Relaxed structures: In3GaO6

In In3GaO6, every In atom was replaced by Al or Sc. Each began in the structure of In3GaO6, and the atoms and the lattice relaxed within its symmetry.

Sc3GaO6 (R3), held on the lattice of In3GaO6, relaxed in PBEsol (VASP):
{"group": "R3", "cell": {"a": 5.392, "c": 14.23}, "sites": [["Ga", "3a", 0, 0, 0.145], ["O", "9b", 0.0052, 0.7081, 0.2489], ["O", "9b", 0.0177, 0.3141, 0.751], ["Sc", "3a", 0, 0, 0.356], ["Sc", "3a", 0, 0, 0.6431], ["Sc", "3a", 0, 0, 0.8562]]}
